Crystal record: Mo3AlCN (P-3m1)

This crystal was modelled from Ti3AlCN (P-3m1) by replacing Ti by Mo.

The geometry is from r2SCAN (our DFT code, 500 eV cutoff) under symmetry constraints. Single-point runs followed with the hybrid HSE06 (our DFT code). Values from PBEsol (our DFT code) and the machine-learned potential PET-OMAD-S follow a separate relaxation.

Computing times, on virtual CPUs of a shared AMD EPYC server
Method | k-points | One run
r2SCAN (our DFT code) | 11×11×2 | 27 s on 1 CPU
PBEsol (our DFT code) | 11×11×2 | 18 s on 1 CPU
SCAN+rVV10 (VASP) | 11×11×2 | not given
r2SCAN+SOC (our DFT code) | 11×11×2 | 81 s on 1 CPU
HSE06 (our DFT code) | 10×10×2 | 51 s on 4 CPUs
HISS (our DFT code) | 10×10×2 | 56 s on 4 CPUs
PET-OMAD-S | n/a | under 1 s on 1 CPU
One run is the wall time to compute the 12-atom cell from scratch, at fixed geometry with those k-points, plus any analysis of its bands, orbitals and charges, which differs between methods.

A machine-learned potential finds that this structure, once disturbed, distorts and gains at least 22 meV per atom. The formation energy's elemental references include diamond-cubic C. HSE06 tends to make a metal's bands too wide and its moments too large, so a GGA is often nearer to measurement. The density of states is a broadened average over interpolated bands, and can be 20% or more from the value at the Fermi level itself.

data_Mo3AlCN
_symmetry_space_group_name_H-M 'P-3m1'
_symmetry_Int_Tables_number 164
_cell_length_a 2.902
_cell_length_b 2.902
_cell_length_c 19.833
_cell_angle_alpha 90
_cell_angle_beta 90
_cell_angle_gamma 120
loop_
_atom_site_label
_atom_site_fract_x
_atom_site_fract_y
_atom_site_fract_z
C1 0.6667 0.3333 0.4304
N1 0.6667 0.3333 0.0741
Al1 0 0 0.2533
Mo1 0 0 0
Mo2 0 0 0.5
Mo3 0.3333 0.6667 0.1419
Mo4 0.3333 0.6667 0.3665

Property | r2SCAN | HSE06 | PBEsol | PET-OMAD-S
Formation energy (eV/atom) | −0.114 | n/a | −0.159 | −0.210
Volume per atom (Å³) | 12.05 | n/a | 11.99 | 11.96
Density of states within 0.4 eV of E_F (states/eV per atom) | 0.74 | 0.58 | 0.79 | n/a
Highest phonon at Γ (cm⁻¹) | n/a | n/a | 706 | 698

It has no band gap in r2SCAN, and the states at the Fermi level are mainly Mo d. It has none in HSE06 or HISS either.

At 0 K, PBEsol finds it unstable against strain.